Relaxed structures: LiBaF3

A uniaxial stress strained LiBaF3 along [001]. Positive strain is tensile. Indices refer to the conventional cell of the ordered crystal (Pm-3m). The atoms and the rest of the lattice relaxed, so that the only stress is the imposed one.

LiBaF3 (Pm-3m), relaxed in WC (GPAW):
{"group": "Pm-3m", "cell": {"a": 3.98}, "sites": [["Ba", "1a", 0, 0, 0], ["F", "3c", 0, 0.5, 0.5], ["Li", "1b", 0.5, 0.5, 0.5]]}

LiBaF3 (Pm-3m), +1% uniaxial strain along [001], relaxed in PBEsol (VASP):
{"group": "P4/mmm", "cell": {"a": 3.945, "c": 3.994}, "sites": [["Ba", "1a", 0, 0, 0], ["F", "1c", 0.5, 0.5, 0], ["F", "2e", 0, 0.5, 0.5], ["Li", "1d", 0.5, 0.5, 0.5]]}

LiBaF3 (Pm-3m), +1% uniaxial strain along [001], relaxed in WC (GPAW):
{"group": "P4/mmm", "cell": {"a": 3.97, "c": 4.02}, "sites": [["Ba", "1a", 0, 0, 0], ["F", "1c", 0.5, 0.5, 0], ["F", "2e", 0, 0.5, 0.5], ["Li", "1d", 0.5, 0.5, 0.5]]}

LiBaF3 (Pm-3m), +1% uniaxial strain along [001], relaxed in LDA (SIESTA):
{"group": "P4/mmm", "cell": {"a": 3.889, "c": 3.939}, "sites": [["Ba", "1a", 0, 0, 0], ["F", "1c", 0.5, 0.5, 0], ["F", "2e", 0, 0.5, 0.5], ["Li", "1d", 0.5, 0.5, 0.5]]}

LiBaF3 (Pm-3m), +2% uniaxial strain along [001], relaxed in PBEsol (VASP):
{"group": "P4/mmm", "cell": {"a": 3.935, "c": 4.034}, "sites": [["Ba", "1a", 0, 0, 0], ["F", "1c", 0.5, 0.5, 0], ["F", "2e", 0, 0.5, 0.5], ["Li", "1d", 0.5, 0.5, 0.5]]}

LiBaF3 (Pm-3m), +2% uniaxial strain along [001], relaxed in WC (GPAW):
{"group": "P4/mmm", "cell": {"a": 3.961, "c": 4.059}, "sites": [["Ba", "1a", 0, 0, 0], ["F", "1c", 0.5, 0.5, 0], ["F", "2e", 0, 0.5, 0.5], ["Li", "1d", 0.5, 0.5, 0.5]]}

LiBaF3 (Pm-3m), +2% uniaxial strain along [001], relaxed in LDA (SIESTA):
{"group": "P4/mmm", "cell": {"a": 3.88, "c": 3.978}, "sites": [["Ba", "1a", 0, 0, 0], ["F", "1c", 0.5, 0.5, 0], ["F", "2e", 0, 0.5, 0.5], ["Li", "1d", 0.5, 0.5, 0.5]]}

LiBaF3 (Pm-3m), +3% uniaxial strain along [001], relaxed in PBEsol (VASP):
{"group": "P4/mmm", "cell": {"a": 3.927, "c": 4.074}, "sites": [["Ba", "1a", 0, 0, 0], ["F", "1c", 0.5, 0.5, 0], ["F", "2e", 0, 0.5, 0.5], ["Li", "1d", 0.5, 0.5, 0.5]]}

LiBaF3 (Pm-3m), +3% uniaxial strain along [001], relaxed in WC (GPAW):
{"group": "P4/mmm", "cell": {"a": 3.953, "c": 4.099}, "sites": [["Ba", "1a", 0, 0, 0], ["F", "1c", 0.5, 0.5, 0], ["F", "2e", 0, 0.5, 0.5], ["Li", "1d", 0.5, 0.5, 0.5]]}

LiBaF3 (Pm-3m), +3% uniaxial strain along [001], relaxed in LDA (SIESTA):
{"group": "P4/mmm", "cell": {"a": 3.872, "c": 4.017}, "sites": [["Ba", "1a", 0, 0, 0], ["F", "1c", 0.5, 0.5, 0], ["F", "2e", 0, 0.5, 0.5], ["Li", "1d", 0.5, 0.5, 0.5]]}

LiBaF3 (Pm-3m), +3% uniaxial strain along [001], other dimensions held, relaxed in PBEsol (VASP):
{"group": "P4/mmm", "cell": {"a": 3.955, "c": 4.074}, "sites": [["Ba", "1a", 0, 0, 0], ["F", "1c", 0.5, 0.5, 0], ["F", "2e", 0, 0.5, 0.5], ["Li", "1d", 0.5, 0.5, 0.5]]}

LiBaF3 (Pm-3m), +3% uniaxial strain along [001], other dimensions held, relaxed in WC (GPAW):
{"group": "P4/mmm", "cell": {"a": 3.98, "c": 4.099}, "sites": [["Ba", "1a", 0, 0, 0], ["F", "1c", 0.5, 0.5, 0], ["F", "2e", 0, 0.5, 0.5], ["Li", "1d", 0.5, 0.5, 0.5]]}

LiBaF3 (Pm-3m), +3% uniaxial strain along [001], other dimensions held, relaxed in LDA (SIESTA):
{"group": "P4/mmm", "cell": {"a": 3.9, "c": 4.017}, "sites": [["Ba", "1a", 0, 0, 0], ["F", "1c", 0.5, 0.5, 0], ["F", "2e", 0, 0.5, 0.5], ["Li", "1d", 0.5, 0.5, 0.5]]}
